Computed properties of Mg3Au2Ag (P4/mmm)

Mg3Au2Ag was built from Mg3Ir2Ag (P4/mmm) by replacing Ir by Au.

We optimised the atoms and lattice with plane-wave r2SCAN, keeping the symmetry. For comparison we relaxed it with PBEsol.

Computing times, on virtual CPUs of a shared AMD EPYC server
Method | k-points | One run
r2SCAN | 13×13×5 | 63 s on 1 CPU
PBEsol | 13×13×5 | 47 s on 1 CPU
r2SCAN+rVV10 | 13×13×5 | 40 s on 1 CPU
HSE06 | 11×11×4 | 46 s on 8 CPUs
One run is the wall time to compute the 6-atom cell from scratch, at fixed geometry with those k-points, plus any analysis of its bands, orbitals and charges, which differs between methods.

The plasma energy is the unscreened one, from the bands' slopes on the Fermi surface, which was sampled on a fine grid of its own, and not on the k-mesh. It is not the plasmon's energy, which is shifted by transitions between bands. Among metals that have been measured, Drude fits to optical data mostly come within 10% of such values for simple and noble metals. They are up to about 40% lower for transition metals and their compounds, and lower still for strongly correlated ones. The mean over directions is a root mean square. Spin-orbit coupling can matter with Au: in tests on metals with 5d elements, it lowered the plasma energy by 5% typically and 17% at most. The resistivity is only the part that phonons cause in a perfect, ordered crystal, by the Boltzmann equation with harmonic phonons and no thermal expansion. In tests, half of 74 compounds measured 1.1 to 2 times r2SCAN's value, or 1.2 to 2.1 times PBEsol's, in part from their defects. A quarter measured more, carbides often several times as much, and a few about a third less than was computed. Spin-orbit coupling is left out, and can matter with Au: in tests with Ta, W, Re, Ir and Pt, leaving it out put the resistivity 4 to 36% low. The mean over directions is the inverse of the mean conductivity, and is near a polycrystal's value.

The crystal is tetragonal (P4/mmm). Its primitive cell in extended XYZ format, in Å:
6
Lattice="3.2793 0 0 0 3.2793 0 0 0 9.8519" pbc="T T T"
Mg 0 0 0
Mg 0 0 3.231
Mg 0 0 6.621
Ag 1.64 1.64 4.926
Au 1.64 1.64 1.636
Au 1.64 1.64 8.216

Property | Method and value
Formation energy (eV/atom) | r2SCAN gives −0.481, PBEsol gives −0.485
Volume per atom (Å³) | r2SCAN gives 17.66, PBEsol gives 17.41
Resistivity from phonons at 300 K (mean over directions), in μΩ cm | r2SCAN gives 6.20, PBEsol gives 6.06
Drude plasma energy (mean over directions), in eV | r2SCAN gives 8.11, PBEsol gives 8.00

It has no band gap in r2SCAN. It has none in HSE06 either.

At 0 K, r2SCAN finds no imaginary vibration in a supercell of 192 atoms.